Relaxed structures: NiPdAu2Sn8

In NiPdAu2Sn8, every Sn atom was replaced by In or Sb. Each began in the structure of NiPdAu2Sn8, and the atoms and the lattice relaxed within its symmetry.

NiPdAu2Sn8 (I4/mmm), relaxed in BEEF-vdW (VASP):
{"group": "I4/mmm", "cell": {"a": 6.626, "c": 13.606}, "sites": [["Au", "4d", 0, 0.5, 0.25], ["Ni", "2a", 0, 0, 0], ["Pd", "2b", 0, 0, 0.5], ["Sn", "16m", 0.2432, 0.2432, 0.1177]]}

NiPdAu2Sn8 (I4/mmm), relaxed in HSEsol (our DFT code):
{"group": "I4/mmm", "cell": {"a": 6.402, "c": 13.194}, "sites": [["Au", "4d", 0, 0.5, 0.25], ["Ni", "2a", 0, 0, 0], ["Pd", "2b", 0, 0, 0.5], ["Sn", "16m", 0.2438, 0.2438, 0.1182]]}

NiPdAu2In8 (I4/mmm), relaxed in PBEsol (our DFT code):
{"group": "I4/mmm", "cell": {"a": 6.365, "c": 12.842}, "sites": [["Au", "4d", 0, 0.5, 0.25], ["In", "16m", 0.2445, 0.2445, 0.118], ["Ni", "2a", 0, 0, 0], ["Pd", "2b", 0, 0, 0.5]]}

NiPdAu2In8 (I4/mmm), relaxed in BEEF-vdW (VASP):
{"group": "I4/mmm", "cell": {"a": 6.565, "c": 13.352}, "sites": [["Au", "4d", 0, 0.5, 0.25], ["In", "16m", 0.2446, 0.2446, 0.1174], ["Ni", "2a", 0, 0, 0], ["Pd", "2b", 0, 0, 0.5]]}

NiPdAu2In8 (I4/mmm), relaxed in HSE06 (our DFT code):
{"group": "I4/mmm", "cell": {"a": 6.408, "c": 12.936}, "sites": [["Au", "4d", 0, 0.5, 0.25], ["In", "16m", 0.2445, 0.2445, 0.1179], ["Ni", "2a", 0, 0, 0], ["Pd", "2b", 0, 0, 0.5]]}

NiPdAu2Sb8 (I4/mmm), relaxed in PBEsol (our DFT code):
{"group": "I4/mmm", "cell": {"a": 6.592, "c": 13.289}, "sites": [["Au", "4d", 0, 0.5, 0.25], ["Ni", "2a", 0, 0, 0], ["Pd", "2b", 0, 0, 0.5], ["Sb", "16m", 0.2449, 0.2449, 0.1182]]}

NiPdAu2Sb8 (I4/mmm), relaxed in BEEF-vdW (VASP):
{"group": "I4/mmm", "cell": {"a": 6.739, "c": 13.605}, "sites": [["Au", "4d", 0, 0.5, 0.25], ["Ni", "2a", 0, 0, 0], ["Pd", "2b", 0, 0, 0.5], ["Sb", "16m", 0.2439, 0.2439, 0.1171]]}

NiPdAu2Sb8 (I4/mmm), relaxed in HSEsol (our DFT code):
{"group": "I4/mmm", "cell": {"a": 6.56, "c": 13.283}, "sites": [["Au", "4d", 0, 0.5, 0.25], ["Ni", "2a", 0, 0, 0], ["Pd", "2b", 0, 0, 0.5], ["Sb", "16m", 0.2443, 0.2443, 0.1176]]}

NiPdAu2Sb8 (I4/mmm), relaxed in HSE06 (our DFT code):
{"group": "I4/mmm", "cell": {"a": 6.623, "c": 13.402}, "sites": [["Au", "4d", 0, 0.5, 0.25], ["Ni", "2a", 0, 0, 0], ["Pd", "2b", 0, 0, 0.5], ["Sb", "16m", 0.2443, 0.2443, 0.1174]]}

NiPdAu2In8 (I4/mmm), held on the lattice of NiPdAu2Sn8, relaxed in r2SCAN (our DFT code):
{"group": "I4/mmm", "cell": {"a": 6.48, "c": 13.318}, "sites": [["Au", "4d", 0, 0.5, 0.25], ["In", "16m", 0.2448, 0.2448, 0.1173], ["Ni", "2a", 0, 0, 0], ["Pd", "2b", 0, 0, 0.5]]}

NiPdAu2In8 (I4/mmm), held on the lattice of NiPdAu2Sn8, relaxed in PBEsol (our DFT code):
{"group": "I4/mmm", "cell": {"a": 6.445, "c": 13.23}, "sites": [["Au", "4d", 0, 0.5, 0.25], ["In", "16m", 0.2448, 0.2448, 0.1174], ["Ni", "2a", 0, 0, 0], ["Pd", "2b", 0, 0, 0.5]]}

NiPdAu2In8 (I4/mmm), held on the lattice of NiPdAu2Sn8, relaxed in BEEF-vdW (VASP):
{"group": "I4/mmm", "cell": {"a": 6.625, "c": 13.609}, "sites": [["Au", "4d", 0, 0.5, 0.25], ["In", "16m", 0.2449, 0.2449, 0.117], ["Ni", "2a", 0, 0, 0], ["Pd", "2b", 0, 0, 0.5]]}

NiPdAu2In8 (I4/mmm), held on the lattice of NiPdAu2Sn8, relaxed in HSE06 (our DFT code):
{"group": "I4/mmm", "cell": {"a": 6.469, "c": 13.339}, "sites": [["Au", "4d", 0, 0.5, 0.25], ["In", "16m", 0.2448, 0.2448, 0.1172], ["Ni", "2a", 0, 0, 0], ["Pd", "2b", 0, 0, 0.5]]}
